Relaxed structures from a DFT study of P on S's site in CdS (P63mc)

They can include metastable forms and reference structures, such as a clean host or a free molecule. Learned potentials proposed many of the starting structures, and made any amorphous part.

A periodic cell (Cd24PS23, charge -1), relaxed in r2SCAN+rVV10:
48
Lattice="8.2872 0 -6.7361 -4.1436 7.1769 -6.7361 4.1436 7.1769 6.7361" pbc="T T T"
Cd 4.156 4.837 -10.11
Cd 6.162 8.431 -10.105
S 4.136 4.788 -7.564
S 2.031 8.368 -7.544
S 6.222 8.36 -7.533
Cd 4.126 9.566 -6.772
Cd -2.106 6.012 -6.736
Cd 2.053 5.98 -6.745
Cd 6.218 5.97 -6.707
Cd -0.039 9.55 -6.705
Cd 8.276 9.578 -6.731
Cd 8.275 2.399 -6.645
S 4.136 2.384 -4.207
P 8.293 2.401 -4.186
S -2.051 6 -4.204
S 2.102 5.982 -4.203
S 6.218 6.021 -4.173
S 0.03 9.564 -4.172
S 4.152 9.582 -4.212
S 8.302 9.611 -4.193
S 6.189 13.158 -4.17
Cd 6.286 1.244 -3.378
Cd 8.287 4.728 -3.37
Cd 0.014 4.812 -3.391
Cd 4.175 4.766 -3.373
Cd 2.103 8.373 -3.368
Cd 6.231 8.411 -3.372
Cd 4.115 11.967 -3.377
S 2.049 1.205 -0.867
S -0.025 4.783 -0.87
S 10.353 8.375 -0.863
S 4.11 4.772 -0.827
S 8.264 4.81 -0.798
S 2.06 8.366 -0.828
S 6.204 8.378 -0.83
S -0.032 11.974 -0.825
S 4.112 11.969 -0.833
Cd 2.026 5.961 0.008
Cd 6.177 5.975 0.001
Cd 10.33 6.007 0.032
Cd 4.13 9.575 -0.012
Cd 8.298 9.563 -0.005
S 2.057 6.023 2.538
S 6.18 5.982 2.54
S 4.154 9.594 2.519
Cd 6.218 8.381 3.347
Cd 4.095 4.785 3.365
Cd 2.09 8.402 3.353

A periodic cell (Cd24PS23, charge +1), relaxed in r2SCAN+rVV10:
48
Lattice="8.2872 0 -6.7361 -4.1436 7.1769 -6.7361 4.1436 7.1769 6.7361" pbc="T T T"
Cd 4.107 4.878 -10.135
Cd 1.829 8.291 -10.001
S 4.137 4.777 -7.611
S 2.157 8.39 -7.569
S 6.241 8.365 -7.55
Cd 2.07 5.965 -6.789
Cd 6.208 5.968 -6.762
Cd 0.039 9.524 -6.694
Cd 4.222 9.556 -6.659
P 8.953 3.041 -4.318
S 2.095 5.998 -4.267
S -2.152 6.093 -4.267
S 6.19 13.224 -4.278
S 4.15 2.444 -4.242
S 6.089 6.098 -4.228
S 0.25 9.405 -4.189
S 8.297 9.631 -4.216
S 4.198 9.619 -4.136
Cd -0.042 4.923 -3.548
Cd 2.065 1.259 -3.362
Cd 4.088 4.814 -3.351
Cd -1.956 8.457 -3.353
Cd -0.017 11.764 -3.395
Cd 4.085 12.028 -3.416
Cd 6.262 8.438 -3.314
Cd 2.262 8.286 -3.227
Cd 10.414 8.941 -3.176
Cd 7.606 4.615 -2.978
S -0.11 4.787 -1.039
S 2.102 1.234 -0.864
S -0.009 11.917 -0.865
S 4.114 11.996 -0.872
S 4.15 4.733 -0.831
S 6.229 8.375 -0.8
S 10.435 8.397 -0.772
S 2.104 8.229 -0.698
S 8.188 4.819 -0.596
Cd 10.372 5.955 -0.103
Cd 4.133 9.597 -0.091
Cd 2.027 13.197 -0.067
Cd 0.065 2.494 0.039
Cd 1.975 5.777 -0.046
Cd 0.044 9.527 -0.029
Cd 8.301 9.577 -0.037
Cd 6.085 6.037 0.124
S 1.751 4.964 2.398
S 4.195 9.646 2.452
S 6.083 6.027 2.63

A periodic cell (Cd24PS23, charge +3), relaxed in r2SCAN+rVV10:
48
Lattice="8.2872 0 -6.7361 -4.1436 7.1769 -6.7361 4.1436 7.1769 6.7361" pbc="T T T"
Cd 4.281 4.759 -10.096
Cd 2.347 8.063 -9.933
S 4.159 4.934 -7.599
S 6.227 8.339 -7.484
S 2.079 8.394 -7.527
S 6.181 1.356 -6.857
Cd 6.272 5.901 -6.68
Cd 2.078 6.025 -6.67
Cd 0.013 9.594 -6.707
Cd 4.152 9.564 -6.742
Cd 8.24 9.625 -6.655
Cd 6.229 13.116 -6.542
P 6.278 2.553 -5.038
S 4.172 2.616 -4.497
S -2.051 6.019 -4.264
S 6.237 6.031 -4.186
S 2.107 6.08 -4.157
S 0.078 9.622 -4.186
S 4.143 9.574 -4.23
S 8.352 9.524 -4.087
S 6.24 12.942 -4.065
Cd 0.044 4.855 -3.483
Cd 2.391 1.051 -3.423
Cd 6.168 8.412 -3.404
Cd 4.158 4.917 -3.329
Cd 2.141 8.438 -3.255
Cd 0.09 11.969 -3.266
Cd 8.338 5.288 -3.196
Cd 4.142 11.853 -3.217
Cd -1.566 8.15 -3.139
S 2.192 1.146 -0.901
Cd 0.067 2.372 -0.937
S 0.021 4.83 -0.926
S 6.095 8.238 -0.873
S 4.193 4.757 -0.842
S 8.367 4.787 -0.803
S -0.032 11.999 -0.77
S 2.049 8.404 -0.699
S 4.19 11.926 -0.71
Cd 7.946 9.739 -0.387
Cd 2.119 5.939 -0.114
Cd 2.087 13.125 -0.054
Cd 6.258 5.882 0.044
Cd 4.167 9.555 0.081
S 2.178 5.869 2.461
S 6.3 5.895 2.551
Cd 2.208 8.326 2.712
S 4.37 9.538 2.695

A periodic cell (Cd24PS23, atomic moments summing to 0.6 μB), relaxed in r2SCAN+rVV10:
48
Lattice="8.2872 0 -6.7361 -4.1436 7.1769 -6.7361 4.1436 7.1769 6.7361" pbc="T T T"
Cd 4.155 4.795 -10.112
Cd 6.133 8.324 -10.092
Cd 2.122 8.41 -10.011
S 4.145 4.778 -7.571
S 2.044 8.381 -7.495
S 6.2 8.364 -7.543
Cd 8.29 2.413 -6.689
Cd -2.09 6.002 -6.749
Cd 2.076 5.962 -6.739
Cd 6.219 5.97 -6.72
Cd 4.141 9.591 -6.727
Cd 8.272 9.574 -6.745
S 4.195 2.394 -4.204
P 8.299 2.432 -4.209
S -2.046 5.951 -4.215
S 2.09 5.993 -4.204
S 6.193 6.039 -4.184
S -0.056 9.568 -4.172
S 4.116 9.61 -4.186
S 8.282 9.583 -4.206
S 6.229 13.204 -4.18
Cd 2.1 1.201 -3.397
Cd 0.031 4.773 -3.393
Cd 4.155 4.789 -3.368
Cd 8.229 4.775 -3.363
Cd 2.043 8.384 -3.376
Cd 6.196 8.421 -3.362
Cd 4.148 12.001 -3.368
S 2.057 1.2 -0.875
S -0.015 4.794 -0.871
S 10.37 8.386 -0.857
S 4.119 4.778 -0.826
S 8.281 4.815 -0.809
S 2.054 8.371 -0.835
S 6.211 8.375 -0.824
S -0.021 11.971 -0.827
S 4.131 11.974 -0.834
Cd 4.088 2.391 0.03
Cd 2.041 5.973 0
Cd 6.188 5.974 -0.004
Cd 10.351 6.012 0.015
Cd 4.127 9.573 -0.027
Cd 8.298 9.558 -0.012
S 2.046 5.989 2.538
S 6.2 5.982 2.535
S 4.163 9.558 2.509
Cd 2.077 8.392 3.347
Cd 4.117 4.795 3.372

A periodic cell (Cd24PS23, charge +2, atomic moments summing to 0.6 μB), relaxed in r2SCAN+rVV10:
48
Lattice="8.2872 0 -6.7361 -4.1436 7.1769 -6.7361 4.1436 7.1769 6.7361" pbc="T T T"
Cd 4.12 4.849 -10.108
Cd 1.679 8.142 -9.967
S 4.113 4.77 -7.593
S 2.129 8.38 -7.573
S 6.245 8.397 -7.514
Cd -2.11 6.037 -6.77
Cd 2.064 5.969 -6.754
Cd 6.169 5.984 -6.81
Cd 0.043 9.543 -6.7
Cd 4.188 9.549 -6.684
P 9.11 3.071 -4.412
S 6.085 6.084 -4.271
S 6.181 13.134 -4.268
S 4.13 2.428 -4.22
S 2.113 5.972 -4.236
S -2.17 6.116 -4.24
S 0.243 9.419 -4.194
S 4.178 9.605 -4.171
S 8.285 9.608 -4.199
Cd -0.055 4.916 -3.586
Cd 4.08 11.978 -3.37
Cd 2.039 1.27 -3.316
Cd 4.114 4.786 -3.326
Cd 2.254 8.274 -3.253
Cd -1.9 8.436 -3.27
Cd 6.229 8.442 -3.326
Cd 0.114 11.756 -3.328
Cd 10.403 8.95 -3.155
Cd 7.824 4.942 -3.05
S -0.127 4.829 -1.059
S 2.069 1.265 -0.803
S 4.162 4.752 -0.809
S 6.221 8.36 -0.818
S 10.394 8.397 -0.75
S -0.003 11.94 -0.838
S 4.107 12.004 -0.838
S 8.225 4.807 -0.668
S 2.1 8.294 -0.726
Cd 1.977 5.853 -0.202
Cd 10.383 5.965 -0.066
Cd 4.154 9.598 -0.076
Cd -0.004 2.536 -0.041
Cd 0.05 9.557 0.004
Cd 8.26 9.579 -0.013
Cd 6.125 6.029 0.116
S 1.863 4.903 2.285
S 4.181 9.635 2.465
S 6.133 6.046 2.622

A periodic cell (Cd24PS23, charge +4, atomic moments summing to 0.6 μB), relaxed in r2SCAN+rVV10:
48
Lattice="8.2872 0 -6.7361 -4.1436 7.1769 -6.7361 4.1436 7.1769 6.7361" pbc="T T T"
Cd 4.291 4.764 -10.109
Cd 2.164 7.875 -9.744
S 4.139 4.944 -7.606
S 6.228 8.383 -7.493
S 2.079 8.448 -7.433
S 6.165 1.403 -6.892
Cd 6.244 5.968 -6.729
Cd 4.189 9.622 -6.731
Cd 2.084 6.04 -6.621
Cd 8.247 9.642 -6.642
Cd 6.239 13.088 -6.647
P 6.192 2.366 -5.012
S 4.176 2.553 -4.506
S -2.053 6.035 -4.261
S 6.249 5.931 -4.23
S 0.091 9.616 -4.177
S 4.157 9.555 -4.231
S 6.25 12.937 -4.16
S 2.137 6.063 -4.127
S 8.318 9.523 -4.071
Cd 0.042 4.895 -3.46
Cd 6.157 8.323 -3.448
Cd 4.17 4.897 -3.292
Cd 0.116 11.96 -3.28
Cd 8.383 5.296 -3.236
Cd 2.15 8.436 -3.248
Cd 4.178 11.823 -3.216
Cd -1.568 8.168 -3.141
S 2.199 1.139 -0.926
Cd 0.121 2.417 -0.911
S 0.003 4.854 -0.902
S 6.069 8.223 -0.904
S 4.176 4.761 -0.825
S 8.347 4.816 -0.84
S 0.005 12.009 -0.786
S 2.042 8.423 -0.698
S 4.218 11.957 -0.723
Cd 7.893 9.749 -0.48
Cd 2.111 5.964 -0.109
Cd 6.243 5.887 0.036
Cd 4.163 9.577 0.044
Cd 2.111 13.127 -0.042
Cd 4.107 2.441 0.06
S 2.221 5.893 2.458
S 6.342 5.861 2.532
Cd 2.185 8.35 2.667
S 4.331 9.59 2.665
Cd 6.34 8.176 3.296

A periodic cell (Cd24PS23, charge +4, atomic moments summing to 0.5 μB), relaxed in r2SCAN+rVV10:
48
Lattice="8.2872 0 -6.7361 -4.1436 7.1769 -6.7361 4.1436 7.1769 6.7361" pbc="T T T"
Cd 1.635 8.103 -9.963
S 4.097 4.751 -7.551
S 2.106 8.332 -7.552
S 6.223 8.382 -7.446
Cd 4.126 9.601 -6.824
Cd 2.043 5.926 -6.738
Cd 6.115 5.946 -6.721
Cd 8.296 9.583 -6.667
S -0.543 9.717 -4.37
S -2.169 5.827 -4.261
S 4.071 9.651 -4.299
S 4.092 2.409 -4.197
S 1.967 5.978 -4.212
S 5.992 6.079 -4.223
S 8.251 9.495 -4.162
S 6.199 13.101 -4.226
Cd -0.046 4.697 -3.447
Cd 6.096 8.482 -3.359
Cd 4.023 4.763 -3.347
Cd 8.188 11.895 -3.309
Cd 4.111 11.968 -3.341
Cd 2.438 8.181 -3.246
Cd 0.146 12.03 -3.212
Cd 7.964 5.365 -3.06
Cd 10.338 8.861 -3.052
Cd -1.738 7.85 -3.034
S 2.092 1.106 -0.875
S -0.105 4.84 -0.904
S 6.201 8.355 -0.852
S 4.113 4.794 -0.824
S 2.044 8.416 -0.819
S -0.047 11.936 -0.782
S 4.132 11.939 -0.839
S 8.273 4.845 -0.732
S 10.433 8.454 -0.62
Cd 4.16 2.37 -0.267
Cd 0.164 2.484 -0.173
Cd 2.007 6 -0.247
Cd 6.142 6.01 0.025
Cd 10.376 6.02 0.005
Cd 4.163 9.569 -0.026
Cd 8.223 9.559 0.014
Cd 2.069 13.09 -0.043
P 1.658 3.306 2.145
S 1.906 5.373 2.378
S 6.203 5.976 2.524
S 4.108 9.484 2.502
Cd 6.174 8.355 3.337

A periodic cell (Cd48PS47, charge -1), relaxed in r2SCAN+rVV10:
96
Lattice="0 0 13.4722 12.4308 7.1769 0 0 14.3539 0" pbc="T T T"
Cd 4.11 2.375 0.024
Cd 2.036 5.963 0.017
Cd 6.205 5.977 0.008
Cd 10.359 6.016 0.025
Cd 0 9.576 0.01
Cd 4.142 9.569 0.004
Cd 8.317 9.553 0.013
Cd 10.388 13.143 0.024
Cd 2.071 13.194 0.016
Cd 6.22 13.155 0.009
Cd 8.284 16.748 0.009
Cd 12.43 9.57 0.085
P 0.017 2.406 2.543
S 2.07 6.02 2.548
S 6.201 5.977 2.543
S 8.271 9.547 2.546
S 0.01 9.603 2.546
S 4.152 9.575 2.537
S 6.246 13.149 2.545
S 2.117 13.15 2.548
S 8.296 16.753 2.543
S 10.329 5.974 2.552
S 10.37 13.205 2.551
S 4.184 16.731 2.551
Cd 2.021 1.243 3.347
Cd 0.004 4.719 3.349
Cd 4.113 4.774 3.344
Cd 10.441 8.418 3.344
Cd 8.332 11.941 3.342
Cd 0.011 12.014 3.344
Cd 8.275 4.788 3.368
Cd 2.075 8.393 3.363
Cd 6.217 8.371 3.36
Cd 4.165 11.963 3.362
Cd 6.237 15.54 3.369
Cd 10.374 15.575 3.369
S 4.139 4.787 5.894
S 8.275 4.781 5.911
S 2.07 8.381 5.906
S 6.207 8.371 5.903
S 10.329 8.359 5.917
S 0.001 11.962 5.894
S 4.148 11.957 5.905
S 8.282 11.963 5.892
S 12.428 11.992 5.922
S 2.098 15.535 5.921
S 6.224 15.548 5.912
S 10.356 15.563 5.912
Cd 4.144 2.395 6.728
Cd 2.068 5.983 6.73
Cd 6.204 5.98 6.734
Cd 10.357 5.98 6.725
Cd 0 9.577 6.736
Cd 4.143 9.568 6.734
Cd 8.283 9.571 6.729
Cd 12.428 9.566 6.665
Cd 2.073 13.155 6.731
Cd 6.217 13.155 6.735
Cd 10.354 13.161 6.726
Cd 8.285 16.75 6.746
S 12.429 9.569 9.223
S 4.156 2.4 9.268
S 2.083 5.988 9.271
S 6.211 5.979 9.276
S -0.001 9.573 9.278
S 4.143 9.569 9.274
S 8.274 9.578 9.27
S 2.072 13.142 9.272
S 6.217 13.159 9.277
S 10.345 13.169 9.267
S 8.287 16.748 9.287
S 10.357 20.32 9.265
Cd 2.066 1.2 10.071
Cd 4.14 4.783 10.123
Cd 8.286 4.79 10.119
Cd 2.07 8.373 10.113
Cd 6.216 8.372 10.113
Cd 10.364 8.374 10.073
Cd 4.145 11.962 10.114
Cd 8.289 11.963 10.122
Cd 12.427 11.956 10.071
Cd 6.211 15.551 10.119
Cd 10.361 15.55 10.12
Cd 12.428 19.142 10.123
S 2.07 1.201 12.587
S 2.069 8.369 12.648
S 6.218 8.374 12.648
S 10.362 8.373 12.588
S 4.14 11.965 12.649
S 12.427 11.959 12.589
S 4.13 4.779 12.659
S 8.288 4.79 12.655
S 8.295 11.96 12.658
S 10.358 15.548 12.655
S 6.208 15.553 12.653
S 12.429 19.148 12.659

A periodic cell (Cd48PS47, charge +1), relaxed in r2SCAN+rVV10:
96
Lattice="0 0 13.4722 12.4308 7.1769 0 0 14.3539 0" pbc="T T T"
Cd 0.068 2.535 0.013
Cd 6.189 5.978 0.01
Cd 2.054 13.199 0.029
Cd 8.278 16.771 0.005
P 0.674 3.101 2.405
S 1.753 5.027 2.424
S 10.351 6.004 2.528
S 4.152 9.595 2.523
S 8.256 9.599 2.521
S 6.136 13.145 2.52
S 10.166 13.269 2.534
S 4.368 16.597 2.495
S 8.341 16.819 2.54
S 12.411 16.78 2.516
S 6.119 6.006 2.553
S 2.004 13.245 2.571
Cd 4.147 4.598 3.299
Cd 2.175 1.311 3.367
Cd 8.22 4.836 3.367
Cd 6.189 8.385 3.418
Cd 4.061 12.02 3.376
Cd 8.153 11.98 3.391
Cd 6.4 15.485 3.429
Cd 10.36 15.62 3.438
Cd 12.408 19.175 3.414
Cd 10.041 8.237 3.534
Cd 2.057 8.799 3.548
Cd 11.698 11.786 3.77
S 4.157 4.741 5.84
S 8.293 4.822 5.902
S 6.244 8.371 5.942
S 4.123 11.913 5.907
S 8.267 11.925 5.917
S 2.123 15.514 5.906
S 6.279 15.51 5.947
S 12.428 19.099 5.94
S 2.09 8.334 5.962
S 10.412 8.378 5.965
S 10.379 15.58 5.952
S 12.321 11.99 6.149
Cd 2.108 5.901 6.701
Cd 6.19 5.961 6.742
Cd 4.193 16.714 6.729
Cd 0.102 2.363 6.774
Cd 0.02 9.548 6.841
Cd 4.175 9.549 6.81
Cd 8.312 9.558 6.817
Cd 2.071 13.133 6.753
Cd 6.184 13.113 6.759
Cd 8.304 16.794 6.76
Cd 10.372 20.311 6.794
Cd 10.208 13.237 6.858
S 2.108 5.963 9.236
S 0.034 2.353 9.291
S 6.203 5.97 9.272
S 4.14 9.546 9.334
S 8.325 9.54 9.336
S 2.068 13.141 9.278
S 6.2 13.123 9.287
S 4.181 16.727 9.256
S 8.312 16.771 9.287
S 10.366 20.334 9.321
S 0.042 9.54 9.36
S 10.285 13.188 9.351
Cd 12.415 11.968 9.938
Cd 4.15 4.747 10.116
Cd 8.272 4.8 10.129
Cd 6.229 8.352 10.115
Cd 0.01 11.955 10.132
Cd 4.124 11.954 10.134
Cd 2.124 15.531 10.105
Cd 6.255 15.529 10.074
Cd 2.098 8.303 10.192
Cd 10.412 8.366 10.179
Cd 8.249 11.932 10.161
Cd 10.359 15.578 10.164
S 12.343 12.023 12.462
S 2.081 1.204 12.624
S 4.153 4.743 12.647
S 6.263 15.53 12.605
S 8.282 4.816 12.665
S 2.095 8.257 12.745
S 6.231 8.366 12.656
S 10.456 8.407 12.721
S 0.014 11.95 12.669
S 8.26 11.945 12.686
S 4.102 11.958 12.669
S 10.354 15.569 12.691
Cd 2.004 5.815 13.44
Cd 10.374 5.989 13.44
Cd 0.034 9.546 13.425
Cd 8.323 9.542 13.432
Cd 4.15 9.561 13.434
Cd 4.179 16.688 13.449
Cd 6.186 13.159 13.456
Cd 10.343 13.157 13.458

A periodic cell (Cd48PS47, charge +3), relaxed in r2SCAN+rVV10:
96
Lattice="0 0 13.4722 12.4308 7.1769 0 0 14.3539 0" pbc="T T T"
Cd 10.372 13.155 0.017
Cd 10.371 20.252 0.185
P 10.364 9.728 1.721
S 8.257 9.775 2.238
S 8.31 16.731 2.446
S 4.146 2.425 2.478
S 2.13 5.945 2.461
S 6.275 5.935 2.5
S 0.117 9.481 2.477
S 4.301 9.527 2.465
S 2.054 13.105 2.5
S 6.167 13.211 2.471
S 10.329 13.223 2.536
S 10.417 20.132 2.682
Cd 6.315 8.277 3.347
Cd 2.225 8.356 3.295
Cd 4.165 11.9 3.284
Cd 6.257 15.595 3.312
Cd 10.395 15.652 3.321
Cd 4.19 4.796 3.372
Cd 0.096 11.784 3.443
Cd 8.22 12.113 3.369
Cd 8.261 19.035 3.428
Cd 0.016 5.278 3.509
Cd 10.612 8.08 3.597
Cd 2.557 15.262 3.562
S 2.106 8.363 5.819
S 4.172 11.958 5.809
S 6.241 15.557 5.837
S 10.402 15.574 5.843
S 0.039 4.752 5.926
S 4.162 4.783 5.873
S 6.277 8.37 5.852
S 0.055 11.934 5.944
S 8.308 11.96 5.868
S 8.305 19.108 5.934
S 2.098 15.535 5.972
S 10.419 8.346 6.058
Cd 4.171 9.571 6.629
Cd 10.373 13.197 6.648
Cd 2.13 6.011 6.711
Cd 6.233 5.971 6.69
Cd 0.05 9.528 6.731
Cd 8.279 9.602 6.739
Cd 6.215 13.17 6.662
Cd 8.317 16.701 6.736
Cd 4.217 16.765 6.73
Cd 2.136 13.094 6.758
Cd 10.391 20.222 6.773
Cd 0.068 2.402 6.854
S 4.187 2.43 9.248
S 6.243 5.95 9.215
S 2.142 6.034 9.229
S 4.155 9.599 9.161
S 6.183 13.203 9.19
S 10.377 13.208 9.173
S 0.022 9.562 9.256
S 8.243 9.632 9.31
S 2.104 13.107 9.276
S 8.331 16.75 9.262
S 10.396 20.308 9.328
S 0.079 2.44 9.468
Cd 10.346 8.392 9.6
Cd 0.033 4.985 10.033
Cd 6.143 8.325 9.972
Cd 8.283 12.098 9.971
Cd 4.171 4.809 10.09
Cd 2.118 8.424 10.062
Cd 0.05 11.919 10.123
Cd 4.197 11.937 10.09
Cd 2.245 15.459 10.069
Cd 6.255 15.57 10.06
Cd 10.391 15.565 10.106
Cd 8.283 19.125 10.094
S 6.092 8.261 12.51
S 8.288 12.125 12.51
Cd 0.035 2.425 12.555
S 4.148 4.799 12.615
S 8.353 4.826 12.625
S 0.015 4.877 12.583
S 2.047 8.407 12.586
S 4.188 11.95 12.617
S 2.108 15.481 12.631
S 10.369 15.534 12.628
S 6.206 15.613 12.59
S 12.404 19.175 12.649
Cd 7.901 9.782 13.078
Cd 4.138 2.423 13.409
Cd 2.116 6.036 13.397
S 10.301 8.527 13.371
Cd 4.11 9.56 13.413
Cd 2.095 13.075 13.433
Cd 6.203 13.248 13.419
Cd 8.304 16.765 13.386
Cd 12.41 16.766 13.424
Cd 6.25 5.908 13.451

A periodic cell (Cd48PS47, atomic moments summing to 0.6 μB), relaxed in r2SCAN+rVV10:
96
Lattice="0 0 13.4722 12.4308 7.1769 0 0 14.3539 0" pbc="T T T"
Cd 0.17 2.415 0.005
Cd 2.07 6.003 0.014
Cd 6.21 5.985 0.011
Cd 10.364 6.036 0.018
Cd 0.008 9.572 -0.001
Cd 4.182 9.569 0.004
Cd 8.35 9.558 0.036
S 4.091 2.375 2.538
S 2.031 6 2.548
S 4.188 9.546 2.544
P 12.415 9.581 2.532
S 2.082 13.044 2.504
S 6.218 13.152 2.54
S 10.305 13.223 2.533
S 12.427 16.732 2.541
S 8.248 16.767 2.54
S 6.178 5.971 2.551
S 10.323 5.988 2.561
S 8.346 9.54 2.575
Cd 12.343 11.953 3.308
Cd 2.045 15.414 3.291
Cd 4.087 4.782 3.356
Cd 8.252 4.796 3.389
Cd 2.093 8.393 3.369
Cd 6.264 8.358 3.381
Cd 4.183 11.924 3.388
Cd 8.291 11.94 3.362
Cd 6.188 15.548 3.359
Cd 10.328 15.601 3.389
Cd 12.383 19.123 3.358
Cd 10.443 8.359 3.483
S 2.029 1.209 5.843
S 4.141 4.804 5.894
S 8.272 4.798 5.927
S 2.075 8.397 5.908
S 6.215 8.383 5.92
S 4.141 11.976 5.919
S 8.279 11.961 5.907
S 12.414 11.994 5.878
S 6.196 15.555 5.896
S 10.338 15.574 5.925
S 12.411 19.148 5.901
S 10.32 8.354 5.999
Cd 4.111 2.403 6.675
Cd 2.062 5.995 6.707
Cd 4.147 9.58 6.745
Cd 12.399 9.606 6.699
Cd 2.051 13.176 6.707
Cd 6.219 13.168 6.739
Cd 10.346 13.172 6.73
Cd 8.255 16.759 6.748
Cd 12.429 16.755 6.738
Cd 6.204 5.995 6.753
Cd 8.262 9.59 6.776
Cd 10.35 20.309 6.788
S 0.016 2.412 9.241
S 4.16 2.409 9.215
S 2.086 5.996 9.245
S 2.076 13.147 9.24
S 6.215 5.992 9.285
S 10.362 5.997 9.316
S 0.013 9.575 9.273
S 4.17 9.566 9.278
S 8.305 9.572 9.307
S 6.233 13.166 9.272
S 10.354 13.165 9.266
S 8.284 16.765 9.28
Cd 2.093 15.553 10.019
Cd 0.013 4.806 10.072
Cd 4.139 4.785 10.101
Cd 8.283 4.798 10.123
Cd 2.088 8.379 10.105
Cd 6.234 8.376 10.131
Cd 10.396 8.399 10.124
Cd 0.008 11.964 10.114
Cd 4.158 11.965 10.082
Cd 8.296 11.965 10.127
Cd 6.209 15.561 10.098
Cd 10.362 15.562 10.094
S 0.015 4.801 12.61
S 4.14 4.792 12.639
S 2.098 8.395 12.641
S 4.172 11.951 12.619
S 2.149 15.516 12.559
S 6.243 15.558 12.635
S 10.366 15.557 12.631
S 12.416 19.148 12.647
S 8.299 4.819 12.657
S 6.269 8.38 12.665
S 10.454 8.425 12.671
S 8.296 11.949 12.658
Cd 2.086 13.136 13.432
Cd 6.226 13.162 13.469
Cd 10.369 13.158 13.466
Cd 4.173 16.75 13.471
Cd 8.309 16.772 13.471

A periodic cell (Cd48PS47, charge +2, atomic moments summing to 0.5 μB), relaxed in r2SCAN+rVV10:
96
Lattice="0 0 13.4722 12.4308 7.1769 0 0 14.3539 0" pbc="T T T"
Cd 2.043 13.214 0.017
P 0.798 3.072 2.291
S 1.835 4.913 2.298
S 6.137 6.021 2.537
S 4.169 9.629 2.483
S 8.27 9.581 2.487
S 6.197 13.118 2.496
S 10.206 13.25 2.453
S 4.36 16.586 2.472
S 8.31 16.785 2.499
S 12.416 16.762 2.491
S 10.346 20.296 2.478
S 2.005 13.244 2.558
Cd 8.219 4.798 3.338
Cd 4.095 12.046 3.346
Cd 4.269 4.556 3.363
Cd 6.181 8.41 3.399
Cd 8.213 11.946 3.386
Cd 6.388 15.449 3.418
Cd 2.226 15.617 3.43
Cd 10.341 15.628 3.389
Cd 12.409 19.16 3.397
Cd 9.938 8.118 3.53
Cd 2.094 8.894 3.547
Cd 11.989 12.211 3.705
S 4.168 4.729 5.864
S 8.304 4.794 5.869
S 2.093 8.327 5.933
S 6.24 8.361 5.917
S 10.396 8.351 5.932
S 0.008 11.922 5.918
S 4.131 11.912 5.875
S 8.286 11.915 5.897
S 2.139 15.505 5.928
S 6.273 15.504 5.93
S 10.392 15.542 5.9
S 12.392 11.954 6.079
Cd 0.08 2.312 6.744
Cd 2.145 5.922 6.74
Cd 6.226 5.956 6.723
Cd 6.195 13.103 6.731
Cd 8.321 16.763 6.725
Cd 0.014 9.544 6.796
Cd 8.304 9.547 6.787
Cd 4.179 9.551 6.787
Cd 2.086 13.107 6.753
Cd 10.247 13.198 6.811
Cd 4.21 16.704 6.763
Cd 10.373 20.286 6.781
S 6.206 5.97 9.249
S 8.304 16.767 9.25
S 0.015 2.356 9.258
S 2.112 5.965 9.258
S 0.031 9.547 9.312
S 8.311 9.537 9.302
S 4.14 9.562 9.307
S 6.202 13.119 9.255
S 2.065 13.156 9.276
S 10.293 13.186 9.303
S 4.163 16.72 9.281
S 10.363 20.323 9.299
Cd 12.409 11.966 9.9
Cd 6.259 15.518 10.039
Cd 4.171 4.747 10.107
Cd 8.268 4.79 10.099
Cd 2.09 8.338 10.141
Cd 6.218 8.35 10.086
Cd 10.386 8.356 10.126
Cd 8.252 11.928 10.112
Cd 0.01 11.951 10.103
Cd 4.127 11.965 10.112
Cd 2.093 15.538 10.112
Cd 10.356 15.582 10.113
S 12.32 12.045 12.43
S 4.155 4.753 12.647
S 8.256 4.821 12.633
S 6.205 8.379 12.624
S 8.249 11.948 12.641
S 0.015 11.972 12.639
S 4.092 11.996 12.646
S 6.25 15.529 12.573
S 10.344 15.608 12.641
S 2.041 1.244 12.652
S 2.082 8.316 12.698
S 10.402 8.395 12.674
Cd 2.004 5.877 13.258
Cd 0.015 9.578 13.403
Cd 4.145 9.6 13.397
Cd 8.287 9.554 13.401
Cd 12.401 9.724 13.371
Cd 6.187 13.165 13.434
Cd 10.302 13.204 13.359
Cd 4.187 16.691 13.414
Cd 8.256 16.781 13.437
Cd 10.357 20.326 13.392
Cd 6.192 6.006 13.468
